Relaxed structures from a DFT study of Zn on In's site in InSb (F-43m)

They can include metastable forms and reference structures, such as a clean host or a free molecule. Learned potentials proposed many of the starting structures, and made any amorphous part.

A periodic cell (In26Sb27Zn, charge -1), relaxed in r2SCAN+rVV10 with forces of up to 0.10 eV/Å left:
54
Lattice="9.7811 0 -9.7811 0 9.7811 -9.7811 9.7811 9.7811 0" pbc="T T T"
In 12.996 13.004 -19.528
In 16.337 16.338 -19.519
Sb 11.287 11.306 -18.054
Sb 18.02 18.037 -18.017
Sb 14.667 14.666 -17.948
In 12.999 9.831 -16.343
In 9.808 13.002 -16.345
In 16.292 13.045 -16.292
In 13.046 16.29 -16.299
In 19.521 16.339 -16.329
In 16.329 19.531 -16.33
Sb 11.413 8.157 -14.688
Sb 8.146 11.416 -14.684
Sb 14.675 11.39 -14.669
Sb 11.399 14.66 -14.681
Sb 17.946 14.665 -14.666
Sb 14.671 17.933 -14.672
In 9.782 9.783 -13.051
In 13.052 13.043 -13.05
In 13.039 6.532 -13.037
In 16.348 9.822 -12.996
In 6.529 13.046 -13.034
In 19.533 12.999 -13
In 9.835 16.332 -13.007
In 16.3 16.289 -13.042
In 13.019 19.535 -13.012
Sb 11.412 4.883 -11.417
Sb 8.148 8.153 -11.412
Sb 14.688 8.153 -11.41
Sb 4.879 11.421 -11.411
Sb 11.412 11.415 -11.412
Sb 8.155 14.694 -11.41
Sb 14.671 14.668 -11.398
Sb 18.048 11.311 -11.291
Sb 11.33 18.039 -11.323
In 9.78 6.511 -9.782
In 6.51 9.784 -9.778
In 13.051 9.781 -9.78
In 16.339 13.003 -9.814
In 9.782 13.053 -9.778
In 13.012 16.341 -9.815
Zn 9.78 19.533 -9.783
Sb 8.144 4.883 -8.15
Sb 11.411 8.15 -8.15
Sb 4.874 8.157 -8.146
Sb 8.15 11.414 -8.147
Sb 14.681 11.417 -8.148
Sb 11.409 14.694 -8.149
In 3.257 3.266 -6.524
In 6.526 6.533 -6.52
In 9.781 9.779 -6.506
Sb 4.892 4.897 -4.889
Sb 8.155 8.149 -4.868
Sb 11.415 11.416 -4.881

A periodic cell (In63Sb64Zn, charge -1), relaxed in r2SCAN+rVV10:
128
Lattice="-13.0415 0 13.0415 0 13.0415 13.0415 -13.0415 13.0415 0" pbc="T T T"
In -9.788 6.534 3.253
Sb -4.891 4.894 4.889
Sb -8.152 8.157 4.889
Sb -11.413 11.414 4.87
Sb -14.675 14.672 4.873
In -9.787 3.258 6.526
In -3.255 3.259 6.514
In -6.52 6.527 6.52
In -9.789 9.793 6.512
In -13.044 13.042 6.504
Sb -8.15 4.894 8.15
Sb -11.41 8.153 8.148
Sb -14.672 11.413 8.146
Sb -17.932 14.676 8.149
Sb -11.414 14.67 8.146
Sb -4.888 8.156 8.152
Sb -8.15 11.412 8.15
Sb -14.673 17.936 8.151
In -6.526 3.259 9.787
In -9.787 6.518 9.786
In -13.046 9.78 9.779
In -6.513 9.791 9.788
In -16.304 13.041 9.779
In -9.78 13.045 9.78
In -13.039 16.305 9.78
In -16.293 19.575 9.789
Sb -11.41 4.876 11.409
Sb -14.671 8.146 11.412
Sb -8.149 8.152 11.409
Sb -17.937 11.413 11.411
Sb -11.411 11.41 11.409
Sb -4.871 11.411 11.414
Sb -21.207 14.673 11.409
Sb -14.672 14.674 11.41
Sb -8.146 14.67 11.414
Sb -17.93 17.936 11.409
Sb -11.412 17.937 11.413
Sb -14.669 21.213 11.412
In -13.042 6.504 13.041
In -16.304 9.781 13.039
In -9.78 9.78 13.044
In -19.579 13.042 13.041
In -13.041 13.042 13.042
In -6.505 13.041 13.043
In -16.303 16.304 13.044
In -9.78 16.304 13.04
In -19.564 19.56 13.047
In -13.041 19.58 13.043
Zn -13.043 26.072 13.042
In -22.867 16.258 13.073
In -16.263 22.861 13.081
Sb -24.556 14.569 14.567
Sb -14.576 24.551 14.576
Sb -14.673 4.876 14.672
Sb -11.412 8.145 14.67
Sb -17.934 8.153 14.673
Sb -21.211 11.413 14.67
Sb -14.672 11.411 14.673
Sb -8.146 11.411 14.671
Sb -17.936 14.67 14.67
Sb -11.409 14.672 14.673
Sb -4.875 14.672 14.673
Sb -21.204 17.917 14.662
Sb -14.669 17.937 14.671
Sb -8.152 17.936 14.673
Sb -17.923 21.198 14.666
Sb -11.412 21.214 14.671
In -16.297 6.519 16.297
In -19.569 9.793 16.296
In -13.038 9.779 16.304
In -16.303 13.045 16.304
In -9.779 13.039 16.305
In -22.867 13.08 16.258
In -26.052 16.258 16.257
In -19.569 16.302 16.303
In -13.043 16.304 16.304
In -6.515 16.299 16.295
In -22.823 19.552 16.301
In -16.304 19.565 16.305
In -19.558 22.818 16.304
In -13.081 22.862 16.264
In -16.266 26.047 16.264
Sb -14.672 8.152 17.935
Sb -17.93 11.411 17.935
Sb -11.41 11.411 17.937
Sb -21.203 14.663 17.921
Sb -14.668 14.669 17.937
Sb -8.149 14.675 17.932
Sb -24.462 17.917 17.918
Sb -17.93 17.926 17.933
Sb -11.409 17.936 17.931
Sb -21.193 21.187 17.93
Sb -14.666 21.199 17.925
Sb -17.925 24.457 17.923
In -16.292 9.791 19.572
In -19.561 13.048 19.562
In -13.039 13.04 19.58
In -22.823 16.301 19.554
In -16.302 16.299 19.57
In -26.076 19.56 19.56
In -19.562 19.558 19.563
In -13.047 19.56 19.565
In -22.818 22.819 19.567
In -16.305 22.819 19.558
In -19.562 26.08 19.562
Sb -14.666 11.41 21.213
Sb -17.92 14.661 21.205
Sb -11.407 14.672 21.208
Sb -21.192 17.926 21.192
Sb -14.662 17.917 21.205
Sb -24.456 21.198 21.2
Sb -17.93 21.188 21.194
Sb -21.198 24.457 21.2
In -19.555 16.3 22.822
In -22.818 19.565 22.821
In -16.302 19.552 22.823
In -19.566 22.819 22.821
In -16.257 13.076 22.867
In -13.073 16.257 22.866
In -26.039 22.86 22.863
In -22.857 26.048 22.86
Sb -17.921 17.918 24.461
Sb -21.2 21.2 24.459
Sb -24.547 24.554 24.55
Sb -14.568 14.569 24.556
In -16.259 16.258 26.05
In -22.861 22.863 26.045
In -19.56 19.561 26.078

A periodic cell (In26Sb27Zn, charge -1), relaxed in HSE06:
54
Lattice="9.7811 0 -9.7811 0 9.7811 -9.7811 9.7811 9.7811 0" pbc="T T T"
In 13.002 13.007 -19.534
In 16.33 16.332 -19.522
Sb 11.303 11.318 -18.04
Sb 18.006 18.018 -18.004
Sb 14.665 14.663 -17.944
In 13.002 9.827 -16.34
In 9.806 13.005 -16.341
In 16.294 13.046 -16.292
In 13.046 16.291 -16.299
In 19.524 16.333 -16.325
In 16.326 19.537 -16.327
Sb 11.411 8.155 -14.686
Sb 8.145 11.417 -14.679
Sb 14.673 11.393 -14.671
Sb 11.401 14.66 -14.68
Sb 17.942 14.664 -14.665
Sb 14.671 17.933 -14.672
In 13.041 6.536 -13.038
In 9.781 9.784 -13.05
In 16.343 9.823 -13
In 13.051 13.044 -13.049
In 19.536 13.005 -13.004
In 6.528 13.051 -13.033
In 9.829 16.33 -13.012
In 16.299 16.292 -13.043
In 13.021 19.538 -13.014
Sb 11.414 4.886 -11.417
Sb 8.148 8.152 -11.412
Sb 14.687 8.154 -11.409
Sb 4.884 11.419 -11.414
Sb 11.411 11.414 -11.412
Sb 8.156 14.691 -11.408
Sb 14.675 14.665 -11.4
Sb 18.034 11.323 -11.306
Sb 11.342 18.019 -11.336
In 9.78 6.512 -9.781
In 6.512 9.784 -9.779
In 13.05 9.782 -9.78
In 16.337 13.007 -9.807
In 9.783 13.052 -9.778
In 13.017 16.335 -9.814
Zn 9.779 19.528 -9.783
Sb 11.409 14.692 -8.151
Sb 8.144 4.886 -8.147
Sb 11.411 8.149 -8.15
Sb 4.877 8.156 -8.148
Sb 8.15 11.413 -8.148
Sb 14.677 11.416 -8.147
In 3.256 3.269 -6.524
In 6.525 6.536 -6.518
In 9.782 9.781 -6.509
Sb 4.891 4.898 -4.889
Sb 8.155 8.152 -4.871
Sb 11.416 11.415 -4.882

A periodic cell (In26Sb27Zn, net moment 1 μB), relaxed in HSE06:
54
Lattice="9.7811 0 -9.7811 0 9.7811 -9.7811 9.7811 9.7811 0" pbc="T T T"
In 13.001 13.013 -19.534
In 16.327 16.336 -19.522
Sb 11.303 11.306 -18.041
Sb 18.004 18.009 -18.002
Sb 14.664 14.656 -17.942
In 13.003 9.831 -16.34
In 9.809 13.012 -16.343
In 16.294 13.05 -16.293
In 13.044 16.299 -16.3
In 19.526 16.336 -16.323
In 16.326 19.55 -16.324
Sb 11.411 8.149 -14.686
Sb 8.148 11.412 -14.678
Sb 14.671 11.389 -14.672
Sb 11.401 14.656 -14.68
Sb 17.94 14.658 -14.664
Sb 14.671 17.927 -14.672
In 13.042 6.543 -13.038
In 9.783 9.788 -13.05
In 16.341 9.83 -13.002
In 13.05 13.05 -13.05
In 19.535 13.014 -13.001
In 9.824 16.335 -13.015
In 16.3 16.3 -13.042
In 13.02 19.55 -13.016
Sb 11.415 4.881 -11.416
Sb 8.15 8.147 -11.412
Sb 14.687 8.149 -11.409
Sb 4.885 11.413 -11.413
Sb 11.412 11.409 -11.413
Sb 8.155 14.686 -11.407
Sb 14.677 14.659 -11.402
Sb 18.034 11.313 -11.305
Sb 11.343 18.009 -11.336
In 9.781 6.517 -9.781
In 6.513 9.789 -9.779
In 13.049 9.787 -9.781
In 16.339 13.014 -9.806
In 9.783 13.056 -9.779
In 13.02 16.337 -9.813
Zn 9.777 19.528 -9.784
Sb 11.41 8.145 -8.15
Sb 11.41 14.684 -8.151
Sb 8.145 4.881 -8.146
Sb 4.878 8.149 -8.149
Sb 8.15 11.409 -8.148
Sb 14.676 11.411 -8.147
In 3.257 3.277 -6.521
In 6.525 6.543 -6.518
In 9.781 9.787 -6.51
Sb 4.891 4.894 -4.888
Sb 8.154 8.148 -4.872
Sb 11.414 11.411 -4.882
In 6.528 3.278 -3.253

A periodic cell (In26Sb27Zn, charge -1), relaxed in DD-RSH-CAM:
54
Lattice="9.7811 0 -9.7811 0 9.7811 -9.7811 9.7811 9.7811 0" pbc="T T T"
In 13.003 13.008 -19.533
In 16.329 16.33 -19.521
Sb 11.306 11.322 -18.038
Sb 17.999 18.013 -17.997
Sb 14.665 14.662 -17.944
In 13.002 9.829 -16.34
In 9.807 13.006 -16.34
In 16.293 13.045 -16.292
In 13.045 16.291 -16.299
In 19.523 16.332 -16.323
In 16.323 19.537 -16.324
Sb 11.412 8.155 -14.687
Sb 8.145 11.417 -14.679
Sb 14.673 11.393 -14.671
Sb 11.401 14.66 -14.681
Sb 17.941 14.664 -14.665
Sb 14.671 17.931 -14.672
In 9.781 9.784 -13.051
In 13.041 6.536 -13.039
In 16.342 9.824 -13.001
In 13.051 13.044 -13.05
In 19.535 13.007 -13.005
In 6.529 13.051 -13.033
In 9.83 16.328 -13.014
In 16.3 16.292 -13.043
In 13.024 19.538 -13.017
Sb 11.415 4.886 -11.418
Sb 8.149 8.152 -11.412
Sb 14.688 8.153 -11.41
Sb 4.884 11.42 -11.414
Sb 11.411 11.414 -11.412
Sb 8.156 14.692 -11.409
Sb 14.675 14.665 -11.401
Sb 18.031 11.328 -11.309
Sb 11.349 18.015 -11.342
In 9.78 6.511 -9.781
In 6.512 9.784 -9.778
In 13.05 9.782 -9.78
In 16.335 13.009 -9.808
In 9.782 13.053 -9.778
In 13.019 16.333 -9.815
Zn 9.779 19.525 -9.784
Sb 11.41 8.149 -8.15
Sb 11.409 14.693 -8.151
Sb 8.143 4.886 -8.146
Sb 4.876 8.156 -8.147
Sb 8.15 11.413 -8.148
Sb 14.677 11.417 -8.147
In 3.256 3.27 -6.524
In 6.525 6.537 -6.518
In 9.781 9.781 -6.508
Sb 4.891 4.898 -4.889
Sb 8.155 8.151 -4.87
Sb 11.416 11.416 -4.882

A periodic cell (In26Sb27Zn, net moment 1 μB), relaxed in DD-RSH-CAM:
54
Lattice="9.7811 0 -9.7811 0 9.7811 -9.7811 9.7811 9.7811 0" pbc="T T T"
In 13.002 13.014 -19.533
In 16.325 16.334 -19.521
Sb 11.305 11.31 -18.039
Sb 17.997 18.004 -17.994
Sb 14.664 14.656 -17.941
In 13.003 9.833 -16.34
In 9.81 13.013 -16.342
In 16.293 13.049 -16.293
In 13.044 16.298 -16.3
In 19.525 16.334 -16.321
In 16.323 19.55 -16.321
Sb 11.412 8.149 -14.687
Sb 8.148 11.414 -14.678
Sb 14.671 11.388 -14.672
Sb 11.401 14.656 -14.681
Sb 17.939 14.657 -14.664
Sb 14.671 17.926 -14.672
In 9.783 9.788 -13.051
In 13.042 6.544 -13.038
In 16.34 9.832 -13.003
In 13.051 13.05 -13.05
In 19.534 13.015 -13.002
In 9.826 16.333 -13.016
In 16.301 16.3 -13.042
In 13.023 19.55 -13.019
Sb 11.416 4.881 -11.417
Sb 8.15 8.147 -11.411
Sb 14.688 8.149 -11.409
Sb 4.885 11.414 -11.413
Sb 11.412 11.409 -11.413
Sb 8.155 14.687 -11.408
Sb 14.677 14.658 -11.403
Sb 18.031 11.318 -11.308
Sb 11.351 18.005 -11.343
In 9.781 6.516 -9.781
In 6.512 9.788 -9.778
In 13.05 9.787 -9.781
In 16.337 13.015 -9.807
In 9.783 13.056 -9.779
In 13.022 16.335 -9.814
Zn 9.777 19.523 -9.785
Sb 11.41 8.145 -8.151
Sb 11.41 14.685 -8.15
Sb 8.144 4.88 -8.145
Sb 4.877 8.149 -8.148
Sb 8.15 11.409 -8.148
Sb 14.676 11.412 -8.147
In 3.257 3.278 -6.521
In 6.525 6.543 -6.518
In 9.781 9.786 -6.509
Sb 4.891 4.894 -4.888
Sb 8.153 8.148 -4.871
Sb 11.414 11.412 -4.882
In 6.528 3.279 -3.253
